Ni3Os (I4/mmm)

This crystal was derived from Ni3Fe (I4/mmm) by replacing Fe by Os.

PBE: plane-wave DFT (VASP), gave the structure
SevenNet-l3i5: machine-learned potential, relaxed for itself

Computing times, on virtual CPUs of a shared server
Method | k-points | One run
PBE (VASP) | 14×14×14 | 74 s on 1 CPU
SevenNet-l3i5 | n/a | under 1 s on 1 CPU
One run is the wall time to compute the 4-atom cell from scratch, at fixed geometry with those k-points, plus any analysis of its bands, orbitals and charges, which differs between methods.

The density of states is a broadened average over interpolated bands, and can be 20% or more from the value at the Fermi level itself. The properties listed below are for a state with no moment on Ni. The Fermi velocity is from interpolated bands, which at times puts it 10 to 20% too low.

{"space_group": "I4/mmm (No. 139)", "abc_angstrom": [3.596, 3.596, 7.212], "angles": [90, 90, 90], "sites": [["Os", "2a", 0, 0, 0], ["Ni", "2b", 0, 0, 0.5], ["Ni", "4d", 0, 0.5, 0.25]]}

At 0 K, PBE finds no imaginary vibration at the zone centre. In PBE it is unstable against its elements.

Formation energy (eV/atom): PBE gives 0.118, SevenNet-l3i5 gives 0.104
Volume per atom (Å³): PBE gives 11.66, SevenNet-l3i5 gives 11.65
Bulk modulus (GPa): SevenNet-l3i5 gives 331
Density of states at E_F (states/eV per atom): PBE gives 1.37
Highest phonon at Γ (cm⁻¹): PBE gives 266, SevenNet-l3i5 gives 308
Mean Fermi velocity (10⁵ m/s): PBE gives 2.2

It has no band gap in PBE, and the states at the Fermi level are mainly Ni d and Os d.